Relaxed structures from a DFT study of interstitial As in Si2CN4 (Aea2)

They can include metastable forms and reference structures, such as a clean host or a free molecule. Learned potentials proposed many of the starting structures, and made any amorphous part.

A periodic cell (AsC24N96Si48, charge -2, atomic moments summing to 0.6 μB), relaxed in r2SCAN:
169
Lattice="0 -13.9259 0 0 0 -14.5487 10.9346 -6.963 -7.2743" pbc="T T T"
C 10.908 -6.961 -21.62
N 10.764 -8.155 -21.544
N 10.241 -17.104 -21.078
Si 7.665 -18.061 -19.413
Si 10.409 -16.743 -19.401
Si 8.748 -9.773 -19.411
N 10.723 -15.104 -19.151
C 10.881 -13.91 -19.181
C 8.193 -6.957 -19.174
N 8.346 -8.152 -19.138
N 8.025 -5.764 -19.148
N 8.884 -17.107 -18.653
N 7.525 -10.74 -18.664
N 10.259 -10.124 -18.653
Si 8.735 -16.742 -16.979
Si 7.683 -11.088 -16.992
Si 4.928 -9.774 -16.98
Si 10.423 -9.769 -16.979
Si 6.002 -4.138 -16.985
C 8.197 -13.917 -16.761
C 5.455 -6.954 -16.759
N 8.364 -15.11 -16.73
N 8.029 -12.723 -16.736
N 5.25 -8.139 -16.73
N 10.738 -8.143 -16.674
C 10.917 -6.951 -16.725
N 5.657 -5.768 -16.731
N 7.509 -17.7 -16.223
N 10.246 -17.097 -16.226
N 6.19 -10.671 -16.241
N 3.429 -10.162 -16.216
N 8.908 -10.151 -16.227
N 4.759 -3.225 -16.236
Si 4.931 -16.767 -14.561
Si 10.4 -16.753 -14.553
C 5.508 -13.953 -14.572
N 5.619 -12.756 -14.635
Si 0.526 -11.112 -14.554
Si 6.004 -11.118 -14.588
Si 8.729 -9.802 -14.553
Si 7.657 -18.076 -14.546
N 5.407 -15.151 -14.497
Si 3.261 -9.821 -14.525
Si 2.216 -4.142 -14.538
N 0.08 -12.727 -14.404
N 10.761 -15.123 -14.279
C 10.921 -13.928 -14.318
N 2.917 -8.176 -14.286
N 8.332 -8.178 -14.284
C 2.749 -6.981 -14.321
C 8.185 -6.981 -14.326
N 2.583 -5.785 -14.308
N 8.036 -5.784 -14.31
N 6.146 -17.728 -13.795
N 8.886 -17.119 -13.802
N 2.037 -10.781 -13.799
N 7.514 -10.784 -13.804
N 4.786 -10.196 -13.792
N 10.248 -10.145 -13.803
N 0.69 -3.795 -13.807
N 3.429 -3.171 -13.798
Si 8.72 -16.746 -12.128
Si 2.188 -11.257 -12.114
Si 7.682 -11.105 -12.11
Si 4.939 -9.833 -12.105
Si 10.408 -9.779 -12.128
Si 0.544 -4.141 -12.124
Si 5.958 -4.134 -12.104
Si 3.218 -2.749 -12.099
N 2.564 -15.174 -11.861
N 8.389 -15.109 -11.882
C 8.262 -13.911 -11.895
N 2.22 -12.884 -11.902
N 8.173 -12.708 -11.858
N 5.269 -8.174 -11.893
N 10.802 -8.155 -11.881
C 5.441 -6.979 -11.901
N 0.087 -5.751 -11.876
N 5.615 -5.783 -11.861
C 2.988 -13.936 -11.805
As 4.96 -13.676 -11.693
N 7.5 -17.705 -11.382
N 10.24 -17.104 -11.38
N 0.691 -10.707 -11.365
N 3.428 -10.226 -11.383
N 8.895 -10.109 -11.38
N 2.07 -3.877 -11.39
N 4.765 -3.149 -11.37
N 6.193 -10.74 -11.345
C 5.324 -13.891 -9.755
Si 7.64 -18.044 -9.7
Si 10.393 -16.74 -9.704
Si 4.926 -16.624 -9.685
Si 5.995 -11.212 -9.659
Si 0.534 -11.109 -9.713
Si 3.277 -9.828 -9.722
Si 8.723 -9.765 -9.696
Si 2.218 -4.176 -9.71
N 10.764 -15.109 -9.458
C 10.92 -13.915 -9.475
N 2.871 -8.198 -9.478
C 2.71 -7.003 -9.469
C 8.202 -6.937 -9.47
N 0.119 -12.718 -9.403
N 8.372 -8.13 -9.443
N 2.537 -5.811 -9.393
N 8.037 -5.744 -9.44
N 5.26 -15.073 -9.197
N 5.708 -12.774 -9.174
N 6.133 -17.697 -8.964
N 8.881 -17.091 -8.956
N 4.791 -10.138 -8.96
N 10.251 -10.119 -8.956
N 0.694 -3.789 -8.96
N 2.045 -10.767 -8.948
N 7.526 -10.733 -8.945
N 3.415 -3.21 -8.948
Si 8.726 -16.73 -7.279
Si 2.207 -11.125 -7.281
Si 7.671 -11.112 -7.283
Si 4.937 -9.783 -7.296
Si 10.41 -9.777 -7.272
Si 0.535 -4.146 -7.288
Si 5.985 -4.125 -7.298
Si 3.259 -2.818 -7.295
N 2.822 -15.141 -6.972
N 8.374 -15.107 -6.998
C 2.709 -13.942 -7.021
C 8.213 -13.912 -7.017
N 2.564 -12.745 -6.98
N 5.28 -8.147 -7.007
C 5.455 -6.953 -7.046
N 0.143 -5.771 -7.02
N 5.628 -5.76 -7.018
N 8.091 -12.715 -6.949
N 7.503 -17.698 -6.535
N 0.69 -10.747 -6.526
N 6.166 -10.719 -6.522
N 3.424 -10.151 -6.53
N 8.893 -10.135 -6.531
N 2.044 -3.799 -6.529
N 4.762 -3.188 -6.52
Si 4.928 -16.737 -4.86
Si 0.53 -11.1 -4.851
Si 6.007 -11.096 -4.861
Si 3.268 -9.787 -4.862
Si 2.2 -4.144 -4.857
N 5.295 -15.11 -4.584
C 0.014 -13.922 -4.625
C 5.463 -13.916 -4.622
N 0.161 -12.726 -4.583
N 5.628 -12.722 -4.585
N 2.888 -8.161 -4.596
C 2.73 -6.966 -4.618
N 2.57 -5.772 -4.577
N 6.154 -17.697 -4.108
N 2.046 -10.742 -4.102
N 4.78 -10.139 -4.104
N 0.688 -3.786 -4.101
N 3.415 -3.176 -4.106
Si 2.198 -11.105 -2.423
Si 0.524 -4.133 -2.421
Si 3.258 -2.831 -2.427
N 2.898 -15.125 -2.172
C 2.721 -13.933 -2.202
N 2.543 -12.741 -2.185
N 0.146 -5.758 -2.161
N 0.69 -10.722 -1.682
N 2.041 -3.791 -1.675

A periodic cell (AsC24N96Si48, atomic moments summing to 0.5 μB), relaxed in r2SCAN:
169
Lattice="0 -13.9259 0 0 0 -14.5487 10.9346 -6.963 -7.2743" pbc="T T T"
N 10.739 -8.157 -21.574
C 10.909 -6.959 -21.61
N 10.238 -17.056 -21.087
Si 7.665 -18.109 -19.405
Si 10.381 -16.733 -19.398
Si 8.736 -9.826 -19.396
N 8.348 -8.197 -19.189
C 8.191 -7.002 -19.18
N 10.718 -15.095 -19.098
N 8.032 -5.808 -19.116
N 8.876 -17.129 -18.656
N 7.511 -10.777 -18.643
N 10.253 -10.155 -18.635
Si 8.72 -16.778 -16.976
Si 7.665 -11.136 -16.966
Si 4.934 -9.793 -16.978
Si 10.407 -9.803 -16.954
Si 5.984 -4.163 -16.98
N 8.342 -15.155 -16.708
C 8.182 -13.96 -16.732
N 8.021 -12.766 -16.699
N 5.323 -8.173 -16.724
N 10.768 -8.174 -16.694
C 5.456 -6.975 -16.744
N 5.589 -5.778 -16.701
N 7.504 -17.752 -16.237
N 10.24 -17.134 -16.239
N 6.152 -10.759 -16.222
N 8.895 -10.182 -16.213
N 3.417 -10.127 -16.226
N 4.784 -3.173 -16.224
Si 7.651 -18.124 -14.564
Si 10.398 -16.799 -14.558
Si 0.514 -11.081 -14.569
Si 3.275 -9.763 -14.554
Si 4.962 -16.738 -14.549
Si 5.998 -11.116 -14.546
Si 8.748 -9.832 -14.531
Si 2.259 -4.112 -14.523
N 10.788 -15.18 -14.286
N 5.393 -15.131 -14.288
C 5.499 -13.931 -14.311
N 0.139 -12.724 -14.317
N 5.608 -12.733 -14.271
N 8.404 -8.202 -14.259
N 2.972 -8.115 -14.277
C 8.205 -7.013 -14.305
C 2.865 -6.915 -14.289
N 8.009 -5.824 -14.291
N 2.755 -5.711 -14.241
N 6.144 -17.747 -13.8
N 8.875 -17.16 -13.834
N 7.515 -10.784 -13.789
N 2.029 -10.704 -13.814
N 10.257 -10.221 -13.784
N 4.784 -10.143 -13.802
N 0.728 -3.783 -13.768
N 3.44 -3.108 -13.786
Si 8.725 -16.82 -12.158
Si 7.67 -11.164 -12.114
Si 2.194 -11.078 -12.144
Si 10.42 -9.875 -12.106
Si 4.947 -9.789 -12.127
Si 5.983 -4.158 -12.117
Si 0.565 -4.136 -12.086
Si 3.287 -2.777 -12.104
N 8.369 -15.182 -11.918
C 8.207 -13.989 -11.91
C 2.74 -13.894 -11.885
N 2.562 -12.703 -11.893
N 5.336 -8.17 -11.853
C 5.459 -6.971 -11.875
N 2.917 -15.084 -11.815
N 8.031 -12.794 -11.849
N 10.842 -8.27 -11.816
C 0.016 -6.949 -11.782
N 5.581 -5.773 -11.833
N 0.241 -5.764 -11.72
N 7.497 -17.745 -11.379
N 10.194 -17.298 -11.414
N 6.156 -10.768 -11.375
N 0.68 -10.727 -11.392
N 8.897 -10.203 -11.36
N 3.421 -10.129 -11.387
N 2.074 -3.754 -11.357
N 4.793 -3.162 -11.363
N 10.873 -15.097 -10.09
Si 10.418 -16.72 -9.806
Si 7.694 -18.072 -9.701
Si 4.954 -16.745 -9.684
Si 0.53 -11.118 -9.721
Si 5.991 -11.11 -9.698
Si 3.259 -9.783 -9.709
Si 8.752 -9.809 -9.691
Si 2.227 -4.142 -9.687
C 5.465 -13.927 -9.453
N 0.172 -12.751 -9.484
C 2.744 -6.964 -9.469
C 8.256 -6.968 -9.463
C 0.003 -0.018 -9.479
N 5.326 -15.123 -9.402
N 5.604 -12.73 -9.441
N 2.871 -8.162 -9.441
N 8.424 -8.165 -9.444
N 2.614 -5.766 -9.439
N 8.097 -5.771 -9.421
C 10.925 -14.143 -9.27
N 8.902 -17.05 -8.977
N 2.044 -10.76 -8.971
N 4.775 -10.133 -8.956
N 6.174 -17.72 -8.95
N 7.509 -10.753 -8.942
N 10.263 -10.211 -8.937
N 0.703 -3.804 -8.941
N 3.441 -3.184 -8.933
As 10.757 -13.53 -7.469
Si 8.706 -16.751 -7.29
Si 2.202 -11.141 -7.299
Si 7.626 -11.122 -7.268
Si 4.906 -9.773 -7.276
Si 10.417 -9.808 -7.267
Si 0.555 -4.2 -7.269
Si 6 -4.154 -7.276
Si 3.271 -2.84 -7.256
N 2.605 -12.761 -7.064
N 2.863 -15.154 -6.974
C 2.734 -13.958 -7.048
C 7.974 -13.978 -7.01
N 7.746 -12.795 -7.011
N 5.235 -8.143 -7.023
C 0.025 -7.024 -7.044
C 5.414 -6.954 -7.048
N 0.201 -5.832 -7.028
N 5.582 -5.762 -7.015
N 8.209 -15.163 -6.943
N 0.68 -10.821 -6.552
N 7.53 -17.771 -6.54
N 6.144 -10.688 -6.51
N 3.402 -10.17 -6.532
N 8.912 -10.238 -6.515
N 2.066 -3.834 -6.512
N 4.796 -3.171 -6.519
Si 0.536 -11.204 -4.878
Si 5.989 -11.112 -4.851
Si 3.251 -9.815 -4.855
Si 4.937 -16.749 -4.841
Si 2.226 -4.197 -4.834
C 5.459 -13.934 -4.612
N 0.28 -12.855 -4.642
N 5.602 -12.738 -4.621
N 2.909 -8.189 -4.607
C 2.767 -6.996 -4.602
C 0.082 -0.115 -4.622
N 5.312 -15.129 -4.545
N 2.655 -5.796 -4.54
N 6.151 -17.734 -4.107
N 2.03 -10.775 -4.108
N 4.769 -10.164 -4.097
N 0.688 -3.911 -4.085
N 3.414 -3.179 -4.094
Si 2.192 -11.093 -2.424
Si 0.566 -4.215 -2.399
Si 3.268 -2.806 -2.419
C 2.72 -13.914 -2.17
N 2.896 -15.107 -2.15
N 2.543 -12.721 -2.126
N 0.267 -5.864 -1.969
N 0.681 -10.693 -1.684
N 2.065 -3.784 -1.652

A periodic cell (AsC24N96Si48, charge +2, atomic moments summing to 0.6 μB), relaxed in r2SCAN:
169
Lattice="0 -13.9259 0 0 0 -14.5487 10.9346 -6.963 -7.2743" pbc="T T T"
N 10.774 -8.128 -21.554
N 10.235 -17.09 -21.086
Si 7.658 -18.104 -19.405
Si 10.347 -16.759 -19.418
Si 8.7 -9.803 -19.41
N 10.638 -15.016 -19.199
N 8.417 -8.176 -19.098
C 8.237 -6.984 -19.148
N 8.074 -5.79 -19.133
N 8.866 -17.107 -18.651
N 7.499 -10.77 -18.656
N 10.201 -10.247 -18.637
Si 8.711 -16.77 -16.962
Si 7.672 -11.128 -16.978
Si 4.947 -9.825 -17.014
Si 10.386 -9.793 -16.969
Si 5.989 -4.191 -16.973
N 10.803 -8.17 -16.81
C 5.45 -7.002 -16.75
N 8.354 -15.143 -16.702
C 8.201 -13.947 -16.735
N 8.069 -12.749 -16.717
N 5.287 -8.196 -16.747
N 5.597 -5.806 -16.679
N 3.439 -10.227 -16.268
N 7.503 -17.748 -16.223
N 10.233 -17.134 -16.229
N 6.161 -10.767 -16.231
N 8.884 -10.147 -16.224
N 4.776 -3.203 -16.233
Si 10.395 -16.77 -14.553
Si 4.945 -16.723 -14.575
Si 0.537 -11.084 -14.555
Si 5.992 -11.098 -14.553
Si 3.288 -9.808 -14.63
N 2.909 -8.108 -14.644
Si 2.2 -4.079 -14.569
Si 7.657 -18.09 -14.542
Si 8.726 -9.794 -14.545
C 2.734 -6.944 -14.511
N 5.3 -15.099 -14.313
N 10.777 -15.146 -14.3
C 0.027 -13.899 -14.287
C 5.434 -13.901 -14.321
N 5.558 -12.703 -14.264
N 8.364 -8.169 -14.291
C 8.18 -6.978 -14.298
N 0.228 -12.71 -14.223
N 7.987 -5.789 -14.24
N 2.575 -5.759 -14.148
N 6.142 -17.693 -13.802
N 8.881 -17.123 -13.806
N 7.502 -10.756 -13.8
N 2.038 -10.631 -13.802
N 10.243 -10.16 -13.8
N 4.776 -10.084 -13.813
N 0.682 -3.754 -13.814
N 3.419 -3.145 -13.8
Si 8.727 -16.762 -12.13
Si 7.662 -11.134 -12.128
Si 2.219 -10.977 -12.127
Si 4.973 -9.753 -12.129
Si 10.4 -9.806 -12.121
Si 5.985 -4.104 -12.129
Si 0.551 -4.039 -12.144
Si 3.3 -2.68 -12.142
C 0.133 -6.954 -11.953
As 2.725 -6.089 -12.022
N 8.336 -15.146 -11.854
N 2.936 -14.985 -11.903
C 8.182 -13.951 -11.891
C 2.781 -13.788 -11.906
N 8.024 -12.757 -11.866
N 2.63 -12.593 -11.853
N 5.484 -8.145 -11.893
C 10.922 -6.992 -11.893
C 5.547 -6.944 -11.912
N 0.719 -5.831 -11.936
N 5.499 -5.73 -11.875
N 10.778 -8.188 -11.85
N 7.504 -17.739 -11.384
N 10.243 -17.125 -11.387
N 6.139 -10.766 -11.38
N 0.701 -10.622 -11.377
N 8.88 -10.163 -11.383
N 3.424 -9.982 -11.371
N 2.037 -3.616 -11.362
N 4.774 -3.127 -11.37
N 2.608 -5.751 -9.77
Si 7.663 -18.095 -9.707
Si 10.396 -16.765 -9.714
Si 4.951 -16.728 -9.681
Si 0.533 -11.094 -9.719
Si 5.999 -11.113 -9.699
Si 3.285 -9.761 -9.665
Si 8.729 -9.795 -9.712
Si 2.198 -4.048 -9.684
C 0.026 -13.936 -9.567
N 0.196 -12.742 -9.565
C 8.19 -6.985 -9.466
N 5.31 -15.114 -9.391
N 10.765 -15.14 -9.434
C 5.456 -13.918 -9.431
C 10.918 -13.946 -9.449
N 5.596 -12.723 -9.407
N 8.352 -8.178 -9.429
C 2.761 -6.932 -9.434
N 8.019 -5.792 -9.443
N 2.922 -8.103 -9.267
N 6.149 -17.727 -8.957
N 8.883 -17.129 -8.96
N 7.519 -10.772 -8.96
N 2.046 -10.724 -8.967
N 4.796 -10.117 -8.95
N 10.252 -10.137 -8.96
N 0.682 -3.795 -8.946
N 3.433 -3.175 -8.922
Si 8.706 -16.758 -7.293
Si 2.198 -11.121 -7.288
Si 7.676 -11.129 -7.286
Si 4.949 -9.799 -7.26
Si 10.378 -9.741 -7.298
Si 0.524 -4.165 -7.262
Si 5.99 -4.169 -7.279
Si 3.266 -2.823 -7.237
N 2.57 -12.747 -7.058
C 0 -6.99 -7.056
N 2.871 -15.136 -6.977
N 8.331 -15.138 -7.012
C 2.723 -13.941 -7.044
C 8.203 -13.94 -7.041
N 8.097 -12.739 -6.994
N 5.334 -8.184 -6.965
C 5.473 -6.987 -7.019
N 0.173 -5.796 -7.045
N 5.602 -5.789 -7.02
N 7.509 -17.743 -6.532
N 0.681 -10.776 -6.541
N 6.157 -10.793 -6.537
N 3.42 -10.159 -6.543
N 8.88 -10.133 -6.537
N 2.048 -3.823 -6.528
N 4.785 -3.194 -6.519
Si 5.993 -11.159 -4.864
Si 0.517 -11.141 -4.866
Si 3.255 -9.819 -4.863
Si 4.939 -16.781 -4.841
Si 2.197 -4.19 -4.849
C 5.475 -13.974 -4.598
N 0.128 -12.759 -4.601
N 5.639 -12.78 -4.587
N 2.88 -8.201 -4.575
C 2.721 -7.007 -4.607
N 2.56 -5.812 -4.576
N 5.315 -15.167 -4.544
N 6.147 -17.769 -4.102
N 2.039 -10.798 -4.124
N 4.775 -10.186 -4.131
N 0.68 -3.827 -4.103
N 3.418 -3.22 -4.11
Si 2.185 -11.164 -2.454
Si 0.515 -4.174 -2.429
Si 3.267 -2.849 -2.446
C 2.692 -13.979 -2.191
N 2.519 -12.788 -2.163
N 2.854 -15.173 -2.148
N 0.146 -5.788 -2.107
N 0.687 -10.761 -1.684
N 2.055 -3.84 -1.691

A periodic cell (AsC12N48Si24, charge +1), relaxed in r2SCAN:
85
Lattice="10.9346 0 0 5.4673 -6.963 -7.2743 5.4673 6.963 -7.2743" pbc="T T T"
C 16.459 0.006 -14.281
N 19.131 1.267 -11.996
C 13.627 -0.108 -11.878
N 13.443 1.083 -11.878
N 13.804 -1.297 -11.807
C 19.204 0.066 -11.791
N 19.32 -1.123 -11.641
Si 14.228 4.087 -9.758
Si 7.691 -4.14 -9.706
Si 13.184 -4.136 -9.688
Si 10.446 -2.822 -9.667
Si 15.891 -2.796 -9.718
Si 11.487 2.808 -9.666
Si 16.946 2.834 -9.684
Si 8.755 4.163 -9.662
N 16.26 -1.17 -9.519
C 16.396 0.026 -9.492
C 11.009 -0.021 -9.372
N 11.175 1.175 -9.36
N 16.535 1.221 -9.417
N 10.85 -1.217 -9.317
N 17.111 -3.746 -8.953
N 15.726 3.831 -8.951
N 11.658 -3.847 -8.945
N 8.92 -3.201 -8.944
N 14.373 -3.139 -8.935
N 7.533 3.168 -8.94
N 13 3.243 -8.929
N 10.272 3.786 -8.927
Si 5.987 -4.106 -7.293
Si 11.515 -4.135 -7.253
Si 8.724 -2.881 -7.267
Si 14.231 -2.689 -7.268
Si 7.673 2.757 -7.27
Si 10.397 4.152 -7.253
Si 15.959 4.2 -7.267
As 14.355 -6.028 -7.232
N 16.244 -5.739 -7.164
Si 13.204 2.942 -7.244
C 16.111 6.878 -7.206
N 13.974 -1.043 -7.064
N 5.728 5.763 -7.134
N 11.403 -5.812 -6.967
C 8.17 -0.078 -7.025
C 13.808 0.151 -7.028
N 8.021 1.119 -7.039
N 10.632 5.821 -6.993
N 8.312 -1.276 -6.95
N 13.662 1.345 -6.939
N 7.509 -3.897 -6.538
N 12.968 -3.582 -6.483
N 10.234 -3.262 -6.528
N 15.73 -3.14 -6.506
N 6.153 3.12 -6.513
N 11.674 3.257 -6.512
N 8.904 3.704 -6.514
N 14.393 3.991 -6.513
Si 7.662 -4.249 -4.854
Si 10.41 -2.858 -4.867
Si 11.515 2.807 -4.858
Si 13.169 -4.044 -4.835
Si 4.983 -2.81 -4.818
Si 5.993 2.793 -4.831
Si 8.748 4.063 -4.847
Si 14.243 4.223 -4.801
C 10.965 -0.029 -4.679
N 11.207 1.154 -4.662
N 5.44 -1.209 -4.561
N 10.716 -1.211 -4.645
C 5.485 -0.004 -4.565
N 5.54 1.2 -4.493
N 6.166 -3.836 -4.084
N 11.651 -3.778 -4.085
N 8.917 -3.307 -4.126
N 3.453 -3.118 -4.071
N 7.543 3.07 -4.094
N 13.024 3.205 -4.106
N 10.262 3.719 -4.092
N 4.833 3.841 -4.083
N 8.33 -1.195 -2.516
C 8.291 -0.019 -2.377
C 2.721 0.004 -2.153
N 2.923 -1.182 -2.114
N 2.514 1.192 -2.131
N 8.317 1.188 -2.054

A periodic cell (AsC12N48Si24, charge +1), relaxed in r2SCAN:
85
Lattice="10.9346 0 0 5.4673 -6.963 -7.2743 5.4673 6.963 -7.2743" pbc="T T T"
C 10.881 0.005 -14.297
As 16.437 -0.836 -12.204
N 19.17 -1.162 -11.919
N 14.401 -1.128 -11.939
C 13.853 0.001 -11.929
C 19.229 0.05 -11.917
N 13.368 1.088 -11.871
N 19.249 1.255 -11.864
N 17.066 3.014 -11.365
Si 7.657 -4.137 -9.69
Si 13.101 -4.069 -9.72
Si 15.853 -2.921 -9.695
Si 10.338 -2.729 -9.722
N 16.286 -1.245 -9.71
Si 16.916 2.749 -9.663
Si 11.437 2.877 -9.692
Si 8.674 4.178 -9.686
Si 14.199 4.178 -9.714
N 10.592 -1.079 -9.517
C 16.406 -0.055 -9.462
C 10.856 0.093 -9.453
N 16.536 1.127 -9.25
N 11.113 1.264 -9.336
N 11.626 -3.592 -8.972
N 12.945 3.271 -8.955
N 15.702 3.766 -8.961
N 10.215 3.852 -8.965
N 17.081 -3.81 -8.911
N 8.859 -3.16 -8.931
N 14.337 -3.156 -8.926
N 7.507 3.13 -8.946
N 11.008 -5.735 -7.493
Si 11.445 -4.082 -7.344
Si 14.162 -2.8 -7.252
Si 7.646 2.796 -7.263
Si 13.114 2.836 -7.3
Si 10.382 4.138 -7.292
Si 15.842 4.148 -7.287
C 10.877 -6.889 -7.221
Si 5.951 -4.151 -7.24
Si 8.695 -2.833 -7.247
C 13.634 0.014 -7.065
N 13.531 1.213 -7.108
N 5.535 -5.76 -6.962
N 13.742 -1.187 -6.976
C 8.189 -0.011 -6.972
N 5.289 5.769 -7.013
N 10.772 5.821 -6.959
N 8.335 -1.209 -6.947
N 8.044 1.187 -6.932
N 7.485 -3.83 -6.509
N 12.945 -3.815 -6.526
N 10.209 -3.243 -6.507
N 15.686 -3.136 -6.508
N 6.125 3.182 -6.535
N 11.592 3.181 -6.529
N 8.871 3.797 -6.533
N 14.32 3.8 -6.535
Si 11.463 2.709 -4.863
Si 5.941 2.878 -4.852
Si 14.137 4.168 -4.867
Si 7.606 -4.165 -4.837
Si 13.151 -4.15 -4.84
Si 10.401 -2.924 -4.827
Si 4.897 -2.753 -4.832
Si 8.771 4.067 -4.849
N 11.295 1.034 -4.737
N 5.316 -1.14 -4.563
C 11.034 -0.138 -4.645
C 5.46 0.059 -4.579
N 10.8 -1.315 -4.508
N 5.616 1.254 -4.53
N 6.105 -3.769 -4.102
N 8.876 -3.283 -4.09
N 3.358 -3.079 -4.102
N 12.934 3.202 -4.091
N 7.431 3.341 -4.103
N 4.718 3.845 -4.117
N 10.142 3.443 -4.016
N 8.413 -1.13 -2.263
C 8.188 0.057 -2.288
N 7.961 1.244 -2.269
C 2.683 0.006 -2.152
N 2.584 1.204 -2.187
N 2.784 -1.193 -2.042

A periodic cell (AsC12N48Si24, charge +3), relaxed in r2SCAN:
85
Lattice="10.9346 0 0 5.4673 -6.963 -7.2743 5.4673 6.963 -7.2743" pbc="T T T"
C 10.901 -0.01 -14.362
C 16.345 0.048 -14.261
N 19.268 -1.105 -12.027
C 19.121 0.075 -11.968
N 13.735 -1.185 -11.832
C 13.617 0.015 -11.841
N 13.505 1.214 -11.766
N 18.98 1.276 -11.658
Si 16.861 2.844 -9.754
Si 13.083 -4.164 -9.699
Si 7.642 -4.111 -9.7
Si 15.8 -2.892 -9.709
Si 10.377 -2.774 -9.684
Si 11.427 2.877 -9.699
Si 14.155 4.161 -9.703
Si 8.756 4.273 -9.736
N 16.106 -1.159 -9.466
C 16.477 -0.046 -9.501
N 17.033 1.093 -9.468
N 10.74 -1.124 -9.426
C 10.881 0.067 -9.441
As 8.115 1.103 -9.409
N 10.855 1.287 -9.386
N 7.598 3.004 -9.021
N 12.949 3.172 -8.96
N 10.229 3.894 -8.957
N 11.579 -3.752 -8.949
N 17.066 -3.742 -8.939
N 14.312 -3.197 -8.949
N 8.843 -3.109 -8.937
N 15.677 3.701 -8.943
Si 5.956 -4.156 -7.265
Si 11.437 -4.12 -7.274
Si 14.179 -2.798 -7.279
N 8.054 1.168 -7.284
Si 13.091 2.822 -7.278
Si 15.836 4.146 -7.275
Si 10.382 4.212 -7.262
Si 8.704 -2.882 -7.242
Si 7.648 2.859 -7.186
N 5.33 5.75 -7.072
N 5.533 -5.772 -7.046
N 11.081 -5.728 -6.955
N 13.823 -1.175 -7.043
C 13.62 0.012 -7.043
N 13.424 1.2 -6.996
N 8.298 -1.205 -6.87
C 8.173 -0.032 -6.947
N 10.675 5.825 -6.936
N 7.483 -3.827 -6.515
N 12.963 -3.772 -6.53
N 10.227 -3.137 -6.52
N 15.7 -3.146 -6.533
N 6.122 3.164 -6.534
N 11.588 3.225 -6.53
N 8.859 3.805 -6.514
N 14.329 3.785 -6.537
Si 13.112 -4.055 -4.87
Si 4.929 -2.771 -4.866
Si 10.36 -2.755 -4.85
Si 11.436 2.852 -4.858
Si 14.174 4.155 -4.879
Si 7.636 -4.148 -4.825
Si 5.946 2.847 -4.828
Si 8.68 4.176 -4.825
N 10.779 -1.158 -4.564
C 5.411 0.039 -4.596
C 10.93 0.039 -4.595
N 5.546 1.236 -4.599
N 11.074 1.234 -4.57
N 5.282 -1.158 -4.543
N 6.112 -3.769 -4.101
N 11.584 -3.76 -4.113
N 3.394 -3.106 -4.11
N 8.852 -3.14 -4.106
N 7.475 3.168 -4.105
N 12.945 3.255 -4.093
N 10.21 3.817 -4.109
N 4.745 3.861 -4.095
N 2.547 1.207 -2.165
N 2.629 -1.211 -2.054
N 8.417 -1.188 -2.076
C 2.598 0.007 -2.141
C 8.178 -0.006 -2.144
N 7.94 1.174 -2.146
